Crystal record: SrMnPbBi (I4/mmm)

The starting structure is that of SrMnBi2 (I4/mmm), with 1/2 of the Bi replaced by Pb in one ordered arrangement.

How was it computed?
We optimised the atoms and lattice with plane-wave PBEsol in VASP, keeping the symmetry. We then ran SCAN (VASP) on the result. For comparison we relaxed it with the machine-learned potential MACE-MPA-0.

Computing times, on virtual CPUs of a shared server
Method | k-points | One run
PBEsol (VASP) | 8×8×8 | 3.4 min on 16 CPUs
SCAN (VASP) | 8×8×8 | 36 min on 16 CPUs
MACE-MPA-0 | n/a | under 1 s on 1 CPU
One run is the wall time to compute the 8-atom cell from scratch, at fixed geometry with those k-points, plus any analysis of its bands, orbitals and charges, which differs between methods.

A machine-learned potential finds that this structure, once disturbed, distorts and gains at least 25 meV per atom. The density of states is a broadened average over interpolated bands, and can be 20% or more from the value at the Fermi level itself. The formation energy's elemental references include antiferromagnetic fcc Mn. Bulk SrMnPbBi was computed with parallel spins. At its relaxed geometry under PBEsol, one antiparallel start ends about 230 meV per magnetic atom lower, so the moment, gap and stability given are not the ground state's.

Where are the atoms?
The crystal is tetragonal (I4/mmm). Its primitive cell in fractional coordinates:
a, b, c = 4.5, 4.5, 11.714 Å; α, β, γ = 101.07°, 78.93°, 90°
Mn 0.75 0.75 0.5
Mn 0.25 0.25 0.5
Sr 0.1241 0.8759 0.7519
Sr 0.8759 0.1241 0.2481
Pb 0.5 0 0
Pb 0 0.5 0
Bi 0.323 0.677 0.354
Bi 0.677 0.323 0.646

What does the calculation predict?
Property | PBEsol | MACE-MPA-0 | SCAN
Formation energy (eV/atom) | −0.134 | −0.174 | n/a
Spin moment per atom (μB) | 0.98 | n/a | 1.11
Volume per atom (Å³) | 28.53 | 30.11 | n/a
Bulk modulus (GPa) | n/a | 30 | n/a
Density of states at E_F (states/eV per atom) | 0.89 | n/a | 0.68

It has no band gap in PBEsol.

What is known of its stability?
At 0 K, MACE-MPA-0 finds it unstable, with imaginary vibration in a supercell of 32 atoms (down to 26i cm⁻¹).